Ti3Ge2SiN8 (R3m)

Ti3Ge2SiN8 was modelled from Sn3Ge2SiN8 (R3m; itself made from Ge3N4 by substitution) by replacing Sn by Ti.

r2SCAN: meta-GGA DFT (VASP), gave the structure
HSE06: hybrid DFT (VASP), at the r2SCAN geometry
SevenNet-0: machine-learned potential, relaxed for itself

Computing times, on virtual CPUs of a shared Intel Xeon server
Method | k-points | One run
r2SCAN (VASP) | 6×6×6 | not given
r2SCAN (GPAW) | 6×6×6 | 4.9 min on 8 CPUs
HSE06 (VASP) | 6×6×6 | not given
SevenNet-0 | n/a | under 1 s on 1 CPU
One run is the wall time to compute the 14-atom cell from scratch, at fixed geometry with those k-points, plus any analysis of its bands, orbitals and charges, which differs between methods. HSE06 (VASP) takes its exact exchange from every second k-point along each axis.

The crystal is trigonal (R3m). Its primitive cell in extended XYZ format, in Å:
14
Lattice="1.6866 2.9213 4.794 -3.3733 0 4.794 1.6866 -2.9213 4.794" pbc="T T T"
N 0 0 12.599
N -1.778 0 7.787
N 0.889 -1.54 7.787
N 0.889 1.54 7.787
N -0.843 1.46 10.189
N -0.843 -1.46 10.189
N 0 0 5.32
N 1.686 0 10.189
Si 0 0 10.817
Ge 0 0 1.8
Ge 0 0 7.181
Ti 0.845 -1.464 4.208
Ti 0.845 1.464 4.208
Ti -1.691 0 4.208

Ti has 6 N at 2.02 to 2.06 Å; Si has 4 N at 1.78 to 1.80 Å.

Property | r2SCAN | HSE06 | SevenNet-0
Band gap (eV) | 0.00 | 0.61 | n/a
Formation energy (eV/atom) | −0.989 | n/a | −0.862
Volume per atom (Å³) | 10.12 | n/a | 10.30
Bulk modulus (GPa) | n/a | n/a | 222

It has no band gap in r2SCAN.

At 0 K, SevenNet-0 finds no imaginary vibration at the zone centre.